Magnetic moments of Mg2Mn9GaO16 (R3m)

The starting structure is that of Mg3FeCr8O16 (R3m), with the Mg on one of its sites replaced by Mn, Cr replaced by Mn, and Fe replaced by Ga.

VASP relaxed the atoms and the lattice in PBE+U, with PBE PAW potentials (O, Mg, Mn_pv, Ga_d), a 520 eV cutoff, Gaussian smearing of 0.05 eV, U = 3.9 eV on Mn d and 4×4×4 k-points along the computed cell's own vectors. r2SCAN was run once at that geometry, with no U, from the same starting spins. The spins are collinear and spin–orbit coupling is left out, so no moment has an orbital part. An atom's moment is the part within a sphere round it, so the atoms' moments needn't add up to the cell's. In a test, such moments on V to Ni lay typically 0.2 to 0.4 μB from measured ordered moments. In a test, a search of spin orders like the one below ended with antiparallel spins for three in four known antiferromagnets, and with parallel ones for seven in eight ferromagnets.

Computing times, on virtual CPUs of a shared Intel Xeon server
Method | k-points | Work | Runs | Total CPU time
PBE+U (VASP) | 4×4×4 | 1 cell of 28 atoms, relaxed | 5 | 6.2 h
r2SCAN (VASP) | 4×4×4 | 1 cell of 28 atoms, fixed geometry | 1 | 2.2 h
A total includes any relaxation, mostly from another method's geometry, and further runs for band edges, spin states, other properties or references, whose cells and meshes can differ.

A machine-learned potential finds that the relaxed structure, once disturbed, distorts and gains about 39 meV per atom or more. In a metal, r2SCAN tends to overstate moments. The PBE+U formation energy is against the pure elements, each relaxed by the same method but with no U on Mn. It includes the fitted corrections of Wang et al. (2021) that the Materials Project uses: −0.687 eV for each O and −1.668 eV for each Mn. In a test on known compounds, such values lay typically 0.05 eV per atom from measured enthalpies, and over 0.18 in one case of ten. It doesn't show whether the crystal is stable against other compounds.

The crystal is trigonal, R3m (No. 160, hexagonal axes), with a = 6.093 Å, c = 29.894 Å. These and the sites are of the conventional cell, and the computed one has 28 atoms.

Element | Site | Position | Spin moment in PBE+U (μB) | Spin moment in r2SCAN (μB)
O | 3a | 0, 0, 0.1179 | −0.12 | −0.04
O | 3a | 0, 0, 0.6257 | 0.09 | 0.12
O | 9b | 0.3291, 0.1646, 0.0431 | 0.03 | 0.08
O | 9b | 0.1830, 0.3661, 0.2122 | −0.08 | −0.02
O | 3a | 0, 0, 0.3807 | −0.14 | −0.04
O | 3a | 0, 0, 0.8771 | 0.08 | 0.14
O | 9b | 0.0348, 0.5174, 0.1271 | −0.06 | 0.03
O | 9b | 0.3559, 0.1780, 0.2847 | −0.06 | 0.00
Mg | 3a | 0, 0, 0.1881 | 0.01 | 0.02
Mg | 3a | 0, 0, 0.3100 | 0.01 | 0.01
Mn | 3a | 0, 0, 0.8119 | 4.40 | 4.24
Mn | 3a | 0, 0, 0.9995 | 4.56 | 4.42
Mn | 3a | 0, 0, 0.5011 | 3.88 | 3.70
Mn | 9b | 0.1677, 0.3355, 0.0829 | 4.22 | 4.08
Mn | 9b | 0.5005, 0.0009, 0.2499 | 3.91 | 3.78
Ga | 3a | 0, 0, 0.6883 | 0.06 | 0.07

Net spin moment of the 28-atom cell: PBE+U gives 38.00 μB, r2SCAN gives 38.00 μB
Formation energy: PBE+U gives −2.151 eV/atom
Volume: PBE+U gives 11.44 Å³ per atom

In PBE+U the state given has parallel spins, and no gap or one of under 0.1 eV. Its spins started with sizes of 5 μB on Mn. The crystal was first relaxed from a start with parallel spins, and two other patterns of signs were then tried at that geometry. The first state is the one given. The nearest other had antiparallel spins that don't cancel, with a net moment of 4.73 μB for this cell, and lay 9 meV per atom of Mn above it. So small a difference leaves the true order open. The relaxation kept the symmetry of the atoms and their starting spins. Any distortions of under 0.02 Å were then averaged out.